Zn2PH (P-6m2)

This crystal was built from Zn2PF (P3m1; itself made from ZnO by substitution) by replacing F by H.

The geometry is from r2SCAN (VASP, 520 eV cutoff) under symmetry constraints. Values from PBEsol (Quantum ESPRESSO), the machine-learned potential SevenNet-l3i5 and LDA (GPAW) follow a separate relaxation.

Computing times, on virtual CPUs of a shared Intel Xeon server
Method | k-points | One run
r2SCAN (VASP) | 11×11×8 | not given
r2SCAN (GPAW) | 11×11×8 | 3.5 min on 2 CPUs
PBEsol (Quantum ESPRESSO) | 11×11×8 | not given
LDA (GPAW) | 11×11×8 | 69 s on 2 CPUs
r2SCAN+D3(BJ) (GPAW) | 11×11×8 | 3.3 min on 2 CPUs
SevenNet-l3i5 | n/a | under 1 s on 1 CPU
One run is the wall time to compute the 4-atom cell from scratch, at fixed geometry with those k-points, plus any analysis of its bands, orbitals and charges, which differs between methods.

A machine-learned potential finds that this structure, once disturbed, distorts and gains at least 134 meV per atom. The formation energy's elemental references include orthorhombic P. The density of states is a broadened average over interpolated bands, and can be 20% or more from the value at the Fermi level itself.

The crystal is hexagonal (P-6m2). Its primitive cell in POSCAR format:
Zn2PH
1.0
3.9873 0 0
-1.9937 3.4531 0
0 0 4.6501
H P Zn
1 1 2
Direct
0 0 0.9402
0.6667 0.3333 0.4402
0 0 0.4402
0.6667 0.3333 0.9402

Formation energy (eV/atom): r2SCAN gives 0.087, PBEsol gives 0.141, SevenNet-l3i5 gives 0.248, LDA gives 0.119
Volume per atom (Å³): r2SCAN gives 16.01, PBEsol gives 15.71, SevenNet-l3i5 gives 16.72, LDA gives 15.22
Density of states at E_F (states/eV per atom): r2SCAN gives 0.03, PBEsol gives 0.08, LDA gives 0.08
Highest phonon at Γ (cm⁻¹): SevenNet-l3i5 gives 325

It has no band gap in r2SCAN. Local-orbital LDA in the program CP2K disagrees on the highest TO phonon at Γ, giving 645 cm⁻¹.

At 0 K, local-orbital LDA in the program CP2K finds it unstable, with imaginary vibration at the zone centre (down to 428i cm⁻¹). In r2SCAN it is unstable against its elements.